Relaxed structures: K2PtC6N6

In K2PtC6N6, one C atom in 18 was replaced by B or Ga. All runs used one cell of 45 atoms, in which the atoms and the lattice relaxed.

B substituting for C in K2PtC6N6 (P-31m), 1 in 18, spin-polarized, relaxed in PBEsol:
45
Lattice="7.3745 0 6.7212 -3.7301 6.4061 6.7691 -3.7301 -6.4061 6.7691" pbc="T T T"
C -0.841 -1.412 2.218
B 1.572 0 2.191
C -0.841 1.412 2.218
Pt -0.045 0 3.392
C 0.797 -1.407 4.537
C 0.797 1.407 4.537
C -1.718 0 4.612
N 1.29 -2.208 5.221
N 4.774 0 5.171
N 1.29 2.208 5.221
N -2.486 -4.213 5.318
N -2.641 0 5.322
N -2.486 4.213 5.318
K 3.68 -2.134 6.739
K 3.68 2.134 6.739
K -3.734 -2.124 6.81
K -3.734 2.124 6.81
N -1.275 -2.22 8.247
N -1.275 2.22 8.247
N 2.541 0 8.254
C -0.818 -1.411 8.947
C -0.818 1.411 8.947
C 1.616 0 8.959
Pt -0.017 0 10.122
C 0.78 -1.409 11.304
C -1.655 0 11.275
C 0.78 1.409 11.304
N 1.229 -2.212 12.015
N -2.592 0 11.964
N 1.229 2.212 12.015
K -3.723 -2.159 13.46
K -3.723 2.159 13.46
N -4.861 0 14.891
N 2.354 -4.187 15.002
N -1.328 -2.208 14.993
N -1.328 2.208 14.993
N 2.354 4.187 15.002
N 2.496 0 15.066
C -0.877 -1.407 15.706
C -0.877 1.407 15.706
C 1.558 0 15.755
Pt -0.089 0 16.895
C -1.742 0 18.03
C 0.703 -1.401 18.088
C 0.703 1.401 18.088

Ga substituting for C in K2PtC6N6 (P-31m), 1 in 18, spin-polarized, relaxed in PBEsol:
45
Lattice="7.3406 0 6.6725 -3.8379 6.4262 6.8597 -3.8379 -6.4262 6.8597" pbc="T T T"
Ga 1.695 0 2.194
C -1.009 -1.413 2.335
C -1.009 1.413 2.335
Pt -0.282 0 3.546
C 0.634 -1.39 4.643
C 0.634 1.39 4.643
C -1.943 0 4.754
N 4.678 0 5.01
N 1.234 -2.172 5.264
N 1.234 2.172 5.264
N -2.652 -4.253 5.471
N -2.857 0 5.476
N -2.652 4.253 5.471
K -3.882 -2.134 6.986
K -3.882 2.134 6.986
N -1.328 -2.244 8.272
N 2.484 0 8.264
N -1.328 2.244 8.272
C -0.87 -1.421 8.955
C 1.563 0 8.976
C -0.87 1.421 8.955
Pt -0.081 0 10.129
C 0.687 -1.412 11.327
C -1.741 0 11.252
C 0.687 1.412 11.327
N -2.699 0 11.913
N 1.101 -2.222 12.052
N 1.101 2.222 12.052
K -3.826 -2.186 13.477
K -3.826 2.186 13.477
K -0.201 -4.29 13.564
K -0.201 4.29 13.564
N -4.57 0 14.869
N 2.128 -4.193 15.125
N -1.446 -2.227 15.068
N -1.446 2.227 15.068
N 2.128 4.193 15.125
N 2.305 0 15.256
C -1.051 -1.413 15.799
C -1.051 1.413 15.799
C 1.358 0 15.932
Pt -0.326 0 17.021
C -2.027 0 18.087
C 0.419 -1.396 18.253
C 0.419 1.396 18.253
